Relaxed structures: FeCo2Ni4Au

Biaxial strain was applied to FeCo2Ni4Au in the (100) plane. Positive strain is tensile. Indices refer to the conventional cell of the ordered crystal (Pmm2). On the tetragonal axes of the simpler crystal in which Co and Ni aren't told apart, (100) is of the type {100}. The atoms and the rest of the lattice relaxed, so that the only stress is the imposed one.

FeCo2Ni4Au (Pmm2), -2% biaxial strain in the (100) plane, spin-polarized, relaxed in PBEsol (VASP):
{"group": "Pmm2", "cell": {"a": 3.528, "b": 3.663, "c": 6.887}, "sites": [["Au", "1a", 0, 0, 0.4993], ["Co", "1c", 0.5, 0, 0.7649], ["Co", "1d", 0.5, 0.5, 0.5057], ["Fe", "1a", 0, 0, 0.9975], ["Ni", "1b", 0, 0.5, 0.2375], ["Ni", "1b", 0, 0.5, 0.7618], ["Ni", "1c", 0.5, 0, 0.2341], ["Ni", "1d", 0.5, 0.5, 0.9992]]}

FeCo2Ni4Au (Pmm2), -1% biaxial strain in the (100) plane, spin-polarized, relaxed in PBEsol (VASP):
{"group": "Pmm2", "cell": {"a": 3.564, "b": 3.621, "c": 6.957}, "sites": [["Au", "1a", 0, 0, 0.4992], ["Co", "1c", 0.5, 0, 0.7635], ["Co", "1d", 0.5, 0.5, 0.5064], ["Fe", "1a", 0, 0, 0.9976], ["Ni", "1b", 0, 0.5, 0.2366], ["Ni", "1b", 0, 0.5, 0.7627], ["Ni", "1c", 0.5, 0, 0.235], ["Ni", "1d", 0.5, 0.5, 0.9991]]}

FeCo2Ni4Au (Pmm2), +1% biaxial strain in the (100) plane, spin-polarized, relaxed in PBEsol (VASP):
{"group": "Pmm2", "cell": {"a": 3.537, "b": 3.636, "c": 7.098}, "sites": [["Au", "1a", 0, 0, 0.501], ["Co", "1b", 0, 0.5, 0.2395], ["Co", "1d", 0.5, 0.5, 0.4923], ["Fe", "1a", 0, 0, 0.0019], ["Ni", "1b", 0, 0.5, 0.7632], ["Ni", "1c", 0.5, 0, 0.2357], ["Ni", "1c", 0.5, 0, 0.7651], ["Ni", "1d", 0.5, 0.5, 0.0013]]}

FeCo2Ni4Au (Pmm2), +2% biaxial strain in the (100) plane, spin-polarized, relaxed in PBEsol (VASP):
{"group": "Pmm2", "cell": {"a": 3.493, "b": 3.672, "c": 7.168}, "sites": [["Au", "1a", 0, 0, 0.5012], ["Co", "1b", 0, 0.5, 0.2409], ["Co", "1d", 0.5, 0.5, 0.4916], ["Fe", "1a", 0, 0, 0.0015], ["Ni", "1b", 0, 0.5, 0.7624], ["Ni", "1c", 0.5, 0, 0.2349], ["Ni", "1c", 0.5, 0, 0.7659], ["Ni", "1d", 0.5, 0.5, 0.0015]]}

FeCo2Ni4Au (Pmm2), +2% biaxial strain in the (100) plane, other dimensions held, spin-polarized, relaxed in PBEsol (VASP):
{"group": "Pmm2", "cell": {"a": 3.579, "b": 3.672, "c": 7.168}, "sites": [["Au", "1a", 0, 0, 0.5013], ["Co", "1b", 0, 0.5, 0.2397], ["Co", "1d", 0.5, 0.5, 0.4909], ["Fe", "1a", 0, 0, 0.0019], ["Ni", "1b", 0, 0.5, 0.7635], ["Ni", "1c", 0.5, 0, 0.2358], ["Ni", "1c", 0.5, 0, 0.7654], ["Ni", "1d", 0.5, 0.5, 0.0014]]}
